ScPb2TaO6 (I4/m)

This crystal was built from ScPb2TaO6 (Fm-3m) by relaxing it anew from a structure of space group I4/m.

Method
Structure relaxed by HSE06 in our DFT code. Also run on that structure: RPA@r2SCAN (VASP). Relaxed separately: r2SCAN (our DFT code).

Computing times, on virtual CPUs of a shared AMD EPYC server
Method | k-points | One run
HSE06 (our DFT code) | 6×6×6 | 40 s on 4 CPUs
HSE06 (VASP) | 3×3×3 | not given
r2SCAN (our DFT code) | 6×6×6 | 37 s on 1 CPU
mTASK (VASP) | 6×6×6 | not given
B1WC (VASP) | 3×3×3 | not given
RPA@r2SCAN (VASP) | n/a | not given
One run is the wall time to compute the 10-atom cell from scratch, at fixed geometry with those k-points, plus any analysis of its bands, orbitals and charges, which differs between methods. Semilocal runs correct the energies, forces and stresses of HSE06 (VASP) and B1WC (VASP) for a coarse k-mesh, and a single run's time leaves them out. The RPA's time for a cell covers about twenty starts of its program, on the primitive cell and several k-meshes, which count as one run.

A machine-learned potential finds that this structure, once disturbed, distorts and gains at least 7 meV per atom. Spin-orbit coupling is left out of the properties listed below, though the crystal holds Pb. The RPA's numerical error is about 5 meV per atom in a crystal with a clear gap and 15 in one without, or at times three times that, so it doesn't resolve smaller differences.

Structure
The crystal is tetragonal (I4/m). Its primitive cell in POSCAR format:
ScPb2TaO6
1.0
-2.852 2.852 4.0892
2.852 -2.852 4.0892
2.852 2.852 -4.0892
O Sc Ta Pb
6 1 1 2
Direct
0.257 0.257 0
0.743 0.743 0
0.2995 0.215 0.5145
0.7005 0.785 0.4855
0.215 0.7005 0.9155
0.785 0.2995 0.0845
0 0 0
0.5 0.5 0
0.75 0.25 0.5
0.25 0.75 0.5

Stability
At 0 K, PBEsol in our DFT code finds it unstable, with imaginary vibration at the zone centre (down to 76i cm⁻¹). In HSE06 another structure, of space group P21/c, lies 3 meV/atom lower. In RPA@r2SCAN (VASP), at the HSE06 geometry, another structure, of space group Fm-3m, lies 16 meV/atom higher. Between two structures, the frozen 4f shell of Ta can add up to 5 meV per atom for each 1% by which their volumes differ.

Properties
Property | HSE06 | r2SCAN | RPA@r2SCAN
Band gap (eV) | 3.40 | 2.84 | n/a
Formation energy (eV/atom) | −2.412 | −2.594 | −2.589
Volume per atom (Å³) | 13.30 | 13.35 | n/a
Harmonic-mean electron mass (m_e) | n/a | 0.310 | n/a

In HSE06 the gap is indirect.

Experiment
A sample of this composition has been made, with a cell that fits Fm-3m (Caranoni et al., 1993).